Computed properties of Sc2In3Al2N7 (R3m)

The starting structure is that of ScN (Fm-3m), with 3/7 of the Sc replaced by In and 2/7 of the Sc replaced by Al in one ordered arrangement.

We optimised the atoms and lattice with plane-wave r2SCAN in VASP, keeping the symmetry. For comparison we relaxed it with PBEsol (Quantum ESPRESSO) and the machine-learned potential PET-OMAD-S+D3(BJ).

Computing times, on virtual CPUs of a shared Intel Xeon server
Method | k-points | One run
r2SCAN (VASP) | 9×9×9 | not given
PBEsol (Quantum ESPRESSO) | 9×9×9 | 10 min on 8 CPUs
PET-OMAD-S+D3(BJ) | n/a | under 1 s on 1 CPU
One run is the wall time to compute the 14-atom cell from scratch, at fixed geometry with those k-points, plus any analysis of its bands, orbitals and charges, which differs between methods.

The crystal is trigonal, R3m (No. 160, hexagonal axes), with a = 3.155 Å, c = 53.985 Å. Its sites are N 3a (0, 0, 0.6388), 3a (0, 0, 0.9314), 3a (0, 0, 0.2126), 3a (0, 0, 0.4981), 3a (0, 0, 0.7903), 3a (0, 0, 0.0715), 3a (0, 0, 0.3576); Al 3a (0, 0, 0.2850), 3a (0, 0, 0.1439); Sc 3a (0, 0, 0.8556), 3a (0, 0, 0.7145); In 3a (0, 0, 0.9985), 3a (0, 0, 0.5716), 3a (0, 0, 0.4304). Sc has 6 N at 2.22 to 2.24 Å; Al has 6 N at 2.13 to 2.14 Å; In has 6 N at 2.29 to 2.32 Å.

At 0 K, PET-OMAD-S+D3(BJ) finds no imaginary vibration in a supercell of 56 atoms.

Method | Formation energy (eV/atom) | Bulk modulus (GPa)
r2SCAN | −0.918 | n/a
PBEsol | −0.829 | n/a
PET-OMAD-S+D3(BJ) | −0.946 | 214

mBJ in the program VASP has no result, as it failed a test of convergence.